Computed properties of MnFePtPd (Pmmm)

This crystal was modelled from MnFePtNi (Pmmm; itself made from FePt2Ni by substitution) by replacing Ni by Pd.

Structure relaxed by PBEsol in the program VASP. Relaxed separately: the machine-learned potential PET-OMat-S.

Computing times, on virtual CPUs of a shared server
Method | k-points | One run
PBEsol (VASP) | 10×10×10 | 2.2 min on 4 CPUs
TPSS (VASP) | 10×10×10 | 8.2 min on 8 CPUs
PET-OMat-S | n/a | under 1 s on 1 CPU
One run is the wall time to compute the 4-atom cell from scratch, at fixed geometry with those k-points, plus any analysis of its bands, orbitals and charges, which differs between methods.

The density of states is a broadened average over interpolated bands, and can be 20% or more from the value at the Fermi level itself. The formation energy's elemental references include antiferromagnetic fcc Mn. The Fermi velocity is from interpolated bands, which at times puts it 10 to 20% too low. Bulk MnFePtPd was computed with parallel spins. At its relaxed geometry under PBEsol, the lower of two antiparallel starts ends about 160 meV per magnetic atom lower, so the moment, gap and stability given are not the ground state's.

Formation energy (eV/atom): PBEsol gives −0.109, PET-OMat-S gives −0.196
Spin moment per atom (μB): PBEsol gives 1.81
Volume per atom (Å³): PBEsol gives 13.70, PET-OMat-S gives 14.38
Bulk modulus (GPa): PET-OMat-S gives 143
Density of states at E_F (states/eV per atom): PBEsol gives 1.11
Mean Fermi velocity (10⁵ m/s): PBEsol gives 3.1

It has no band gap in PBEsol, and the states at the Fermi level are mainly Fe d and Mn d. Local-orbital PBE in the program CP2K has no result, as it didn't converge within the allowed steps.

At 0 K, PET-OMat-S finds no imaginary vibration in a supercell of 32 atoms.

The crystal is orthorhombic (Pmmm). Its primitive cell in extended XYZ format, in Å:
4
Lattice="0 0 3.8897 -3.6267 0 0 0 -3.8852 0" pbc="T T T"
Mn 0 -1.943 1.945
Fe 0 0 0
Pd -1.813 -1.943 0
Pt -1.813 0 1.945